Relaxed structures: CuVO3

In CuVO3, every Cu atom was replaced by Li, Ag or Au. Each began in the structure of CuVO3, and the atoms and the lattice relaxed within its symmetry.

CuVO3 (Cm), relaxed in r2SCAN (our DFT code):
{"group": "Cm", "cell": {"a": 10.753, "b": 3.153, "c": 4.589, "beta": 110.5}, "sites": [["Cu", "2a", 0.0058, 0, 0.9773], ["O", "2a", 0.1901, 0, 0.0787], ["O", "2a", 0.359, 0.5, 0.57], ["O", "2a", 0.4532, 0, 0.1853], ["V", "2a", 0.3372, 0, 0.3542]]}

AgVO3 (Cm), unstable to distortion according to a learned potential, relaxed in PBEsol (our DFT code):
{"group": "Cm", "cell": {"a": 11.649, "b": 3.1, "c": 5.292, "beta": 111.33}, "sites": [["Ag", "2a", 0.0225, 0, 0.9865], ["O", "2a", 0.1922, 0, 0.312], ["O", "2a", 0.3705, 0.5, 0.2078], ["O", "2a", 0.4223, 0, 0.6745], ["V", "2a", 0.3378, 0, 0.3442]]}

AuVO3 (Cm), relaxed in optB88-vdW (VASP):
{"group": "Cm", "cell": {"a": 12.566, "b": 3.449, "c": 3.777, "beta": 104.08}, "sites": [["Au", "2a", 0.0518, 0, 0.1902], ["O", "2a", 0.2015, 0, 0.1104], ["O", "2a", 0.3583, 0, 0.7193], ["O", "2a", 0.395, 0.5, 0.236], ["V", "2a", 0.3387, 0, 0.2692]]}

AuVO3 (Cm), relaxed in r2SCAN (our DFT code):
{"group": "Cm", "cell": {"a": 12.463, "b": 3.428, "c": 3.794, "beta": 102.36}, "sites": [["Au", "2a", 0.0512, 0, 0.1901], ["O", "2a", 0.2032, 0, 0.1269], ["O", "2a", 0.3588, 0, 0.711], ["O", "2a", 0.3933, 0.5, 0.2246], ["V", "2a", 0.3388, 0, 0.2726]]}
